Computed properties of Zr2Mn (I4/mmm)

Zr2Mn was derived from Ta2Mn (I4/mmm) by replacing Ta by Nb, then replacing Nb by Zr.

We optimised the atoms and lattice with plane-wave r2SCAN in our DFT code, keeping the symmetry. We then ran the hybrid HSE06 (our DFT code) on the result. For comparison we relaxed it with PBEsol (Quantum ESPRESSO) and the machine-learned potential MACE-MPA-0.

Computing times, on virtual CPUs of a shared AMD EPYC server
Method | k-points | One run
r2SCAN (our DFT code) | 13×13×13 | 34 s on 1 CPU
r2SCAN (VASP) | 13×13×13 | not given
PBEsol (Quantum ESPRESSO) | 13×13×13 | not given
r2SCAN+SOC (VASP) | 13×13×13 | not given
TPSS (VASP) | 13×13×13 | not given
OFR2 (VASP) | 13×13×13 | not given
HSE06 (our DFT code) | 11×11×11 | 31 s on 6 CPUs
RPA@PBEsol (VASP) | n/a | not given
MACE-MPA-0 | n/a | under 1 s on 1 CPU
PBEsol+DMFT (w2dynamics) | 16×16×16 | not given
One run is the wall time to compute the 3-atom cell from scratch, at fixed geometry with those k-points, plus any analysis of its bands, orbitals and charges, which differs between methods. The RPA's time for a cell covers about twenty starts of its program, on the primitive cell and several k-meshes, which count as one run. DMFT's k-points and times are for primitive cells, which can have fewer atoms, and one run covers its bands and all the iterations of its loop.

The properties listed below are for a state with no moment on Mn. The formation energy's elemental references include antiferromagnetic fcc Mn. The Fermi velocity is from interpolated bands, which at times puts it 10 to 20% too low. HSE06 tends to make a metal's bands too wide and its moments too large, so a GGA is often nearer to measurement. The density of states is a broadened average over interpolated bands, and can be 20% or more from the value at the Fermi level itself.

The crystal is tetragonal (I4/mmm). Its primitive cell in extended XYZ format, in Å:
3
Lattice="0 -3.2229 0 -3.2229 0 0 1.6115 -1.6115 -5.3084" pbc="T T T"
Mn 0 0 0
Zr -1.611 -1.611 -1.535
Zr 0 -3.223 -3.773

Property | r2SCAN | HSE06 | PBEsol | MACE-MPA-0
Formation energy (eV/atom) | 0.113 | n/a | −0.024 | −0.044
Volume per atom (Å³) | 18.38 | n/a | 17.57 | 18.60
Bulk modulus (GPa) | n/a | n/a | n/a | 96
Density of states at E_F (states/eV per atom) | 1.13 | 0.84 | 1.30 | n/a
Highest phonon at Γ (cm⁻¹) | n/a | n/a | n/a | 169
Mean Fermi velocity (10⁵ m/s) | 2.9 | 3.9 | 2.5 | n/a

It has no band gap in r2SCAN, and the states at the Fermi level are mainly Zr d and Mn d. It has none in HSE06 either. LDA in our DFT code disagrees on the highest TO phonon at Γ, giving 218 cm⁻¹. Dynamical mean-field theory (PBEsol+DMFT in w2dynamics; U = 6 eV and J = 0.76 eV on Mn d) describes the paramagnet at 600 K. Such results depend on U and J. The paramagnet is a Fermi liquid. It has a mass enhancement of 1.4 and unscreened d moments of up to 0.8 μB.

At 0 K, LDA in our DFT code finds no imaginary vibration at the zone centre. In r2SCAN it is unstable against its elements. The RPA's numerical error is about 5 meV per atom in a crystal with a clear gap and 15 in one without (40 in a magnetic metal), or at times three times that, so it doesn't resolve smaller differences. Its formation energies count from magnetic elements whose own energies can be 0.1 to 0.2 eV per atom off. In RPA@PBEsol (VASP), at the r2SCAN geometry and so with some strain energy, this crystal's formation energy from the elements is −0.005 eV/atom.